Relaxed structures: Ta4RhFe3

Shear strain was applied to Ta4RhFe3 between [100] and [001]. The strain is the decrease of the right angle between them, in hundredths of a radian. Indices refer to the conventional cell of the ordered crystal (P4/mmm). On the cubic axes of the simpler crystal in which Fe and Rh aren't told apart, [001] is of the type <100> and [100] is of the type <110>. Only the atoms relaxed in the strained cells.

Ta4RhFe3 (P4/mmm), spin-polarized, relaxed in PBEsol:
{"group": "P4/mmm", "cell": {"a": 4.321, "c": 6.179}, "sites": [["Fe", "1a", 0, 0, 0], ["Fe", "1b", 0, 0, 0.5], ["Fe", "1c", 0.5, 0.5, 0], ["Rh", "1d", 0.5, 0.5, 0.5], ["Ta", "4i", 0, 0.5, 0.2421]]}

Ta4RhFe3 (P4/mmm), +0.75% shear strain between [100] and [001], spin-polarized, relaxed in PBEsol:
{"group": "P2/m", "cell": {"a": 4.321, "b": 4.321, "c": 6.179, "beta": 90.43}, "sites": [["Fe", "1a", 0, 0, 0], ["Fe", "1c", 0, 0, 0.5], ["Fe", "1e", 0.5, 0.5, 0], ["Rh", "1h", 0.5, 0.5, 0.5], ["Ta", "2m", 0.4997, 0, 0.2421], ["Ta", "2n", 0.0007, 0.5, 0.7579]]}

Ta4RhFe3 (P4/mmm), +0.75% shear strain between [100] and [001], spin-polarized, relaxed in r2SCAN:
{"group": "P2/m", "cell": {"a": 4.374, "b": 4.374, "c": 6.214, "beta": 90.43}, "sites": [["Fe", "1a", 0, 0, 0], ["Fe", "1c", 0, 0, 0.5], ["Fe", "1e", 0.5, 0.5, 0], ["Rh", "1h", 0.5, 0.5, 0.5], ["Ta", "2m", 0.4998, 0, 0.243], ["Ta", "2n", 0.0006, 0.5, 0.757]]}

Ta4RhFe3 (P4/mmm), +0.75% shear strain between [100] and [001], spin-polarized, relaxed in HSE06 (doubtful):
{"group": "P2/m", "cell": {"a": 4.41, "b": 4.41, "c": 6.251, "beta": 90.43}, "sites": [["Fe", "1a", 0, 0, 0], ["Fe", "1c", 0, 0, 0.5], ["Fe", "1e", 0.5, 0.5, 0], ["Rh", "1h", 0.5, 0.5, 0.5], ["Ta", "2m", 0.4915, 0, 0.2453], ["Ta", "2n", 0.0087, 0.5, 0.7541]]}

Ta4RhFe3 (P4/mmm), +1.5% shear strain between [100] and [001], spin-polarized, relaxed in PBEsol:
{"group": "P2/m", "cell": {"a": 4.321, "b": 4.321, "c": 6.179, "beta": 90.86}, "sites": [["Fe", "1a", 0, 0, 0], ["Fe", "1c", 0, 0, 0.5], ["Fe", "1e", 0.5, 0.5, 0], ["Rh", "1h", 0.5, 0.5, 0.5], ["Ta", "2m", 0.4994, 0, 0.2421], ["Ta", "2n", 0.0014, 0.5, 0.7579]]}

Ta4RhFe3 (P4/mmm), +1.5% shear strain between [100] and [001], spin-polarized, relaxed in r2SCAN:
{"group": "P2/m", "cell": {"a": 4.374, "b": 4.374, "c": 6.214, "beta": 90.86}, "sites": [["Fe", "1a", 0, 0, 0], ["Fe", "1c", 0, 0, 0.5], ["Fe", "1e", 0.5, 0.5, 0], ["Rh", "1h", 0.5, 0.5, 0.5], ["Ta", "2m", 0.4995, 0, 0.243], ["Ta", "2n", 0.0011, 0.5, 0.757]]}

Ta4RhFe3 (P4/mmm), +1.5% shear strain between [100] and [001], spin-polarized, relaxed in HSE06 (doubtful):
{"group": "P2/m", "cell": {"a": 4.41, "b": 4.41, "c": 6.251, "beta": 90.86}, "sites": [["Fe", "1a", 0, 0, 0], ["Fe", "1c", 0, 0, 0.5], ["Fe", "1e", 0.5, 0.5, 0], ["Rh", "1h", 0.5, 0.5, 0.5], ["Ta", "2m", 0.4915, 0, 0.2453], ["Ta", "2n", 0.009, 0.5, 0.7541]]}

Ta4RhFe3 (P4/mmm), +2.25% shear strain between [100] and [001], spin-polarized, relaxed in PBEsol:
{"group": "P2/m", "cell": {"a": 4.321, "b": 4.321, "c": 6.179, "beta": 91.29}, "sites": [["Fe", "1a", 0, 0, 0], ["Fe", "1c", 0, 0, 0.5], ["Fe", "1e", 0.5, 0.5, 0], ["Rh", "1h", 0.5, 0.5, 0.5], ["Ta", "2m", 0.4991, 0, 0.2421], ["Ta", "2n", 0.0021, 0.5, 0.758]]}

Ta4RhFe3 (P4/mmm), +2.25% shear strain between [100] and [001], spin-polarized, relaxed in r2SCAN:
{"group": "P2/m", "cell": {"a": 4.374, "b": 4.374, "c": 6.214, "beta": 91.29}, "sites": [["Fe", "1a", 0, 0, 0], ["Fe", "1c", 0, 0, 0.5], ["Fe", "1e", 0.5, 0.5, 0], ["Rh", "1h", 0.5, 0.5, 0.5], ["Ta", "2m", 0.4993, 0, 0.2429], ["Ta", "2n", 0.0017, 0.5, 0.7571]]}

Ta4RhFe3 (P4/mmm), +2.25% shear strain between [100] and [001], spin-polarized, relaxed in HSE06 (doubtful):
{"group": "P2/m", "cell": {"a": 4.41, "b": 4.41, "c": 6.252, "beta": 91.29}, "sites": [["Fe", "1a", 0, 0, 0], ["Fe", "1c", 0, 0, 0.5], ["Fe", "1e", 0.5, 0.5, 0], ["Rh", "1h", 0.5, 0.5, 0.5], ["Ta", "2m", 0.4917, 0, 0.2453], ["Ta", "2n", 0.0091, 0.5, 0.754]]}
